In2Y3Al3N8 (Cm)

In2Y3Al3N8 was derived from In2Ga3Al3N8 (Cm; itself made from GaN by substitution) by replacing Ga by Y.

We optimised the atoms and lattice with plane-wave PBE in VASP, keeping the symmetry. We then ran r2SCAN (VASP) on the result. For comparison we relaxed it with the machine-learned potential SevenNet-0.

Computing times, on virtual CPUs of a shared server
Method | k-points | One run
PBE (VASP) | 7×5×7 | 4.2 min on 8 CPUs
r2SCAN (VASP) | 7×5×7 | 6.2 min on 16 CPUs
SevenNet-0 | n/a | under 1 s on 1 CPU
One run is the wall time to compute the 16-atom cell from scratch, at fixed geometry with those k-points, plus any analysis of its bands, orbitals and charges, which differs between methods.

In r2SCAN, the valence edge lies off the points of symmetry and was only roughly located, which at times puts the hole mass 10% or more off.

data_In2Y3Al3N8
_symmetry_space_group_name_H-M 'Cm'
_symmetry_Int_Tables_number 8
_cell_length_a 23.124
_cell_length_b 3.491
_cell_length_c 6.033
_cell_angle_alpha 90
_cell_angle_beta 104.59
_cell_angle_gamma 90
loop_
_atom_site_label
_atom_site_fract_x
_atom_site_fract_y
_atom_site_fract_z
N1 0.2949 0 0.6392
N2 0.8964 0 0.566
N3 0.7976 0 0.1257
N4 0.4045 0 0.0675
N5 0.5229 0 0.888
N6 0.1538 0 0.8155
N7 0.014 0 0.3188
N8 0.6612 0 0.3241
Al1 0.378 0 0.718
Al2 0.8814 0 0.2088
Al3 0.49 0 0.1544
Y1 0.7637 0 0.4316
Y2 0.2576 0 0.9316
Y3 0.1184 0 0.4381
In1 0.6218 0 0.9583
In2 0.9939 0 0.6645

Y has 4 N at 2.15 to 2.34 Å; Al has 4 N at 1.86 to 2.09 Å; In has 4 N at 2.16 to 2.25 Å.

Property | Method and value
Band gap (eV) | PBE gives 1.43, r2SCAN gives 1.78
Formation energy (eV/atom) | PBE gives −0.924, SevenNet-0 gives −0.944
Volume per atom (Å³) | PBE gives 14.73, SevenNet-0 gives 14.88
Bulk modulus (GPa) | SevenNet-0 gives 122
Harmonic-mean electron mass (m_e) | PBE gives 0.251, r2SCAN gives 0.270
Harmonic-mean hole mass (m_e) | r2SCAN gives 1.64

In PBE the valence edge is mainly N p.

At 0 K, SevenNet-0 finds no imaginary vibration in a supercell of 32 atoms.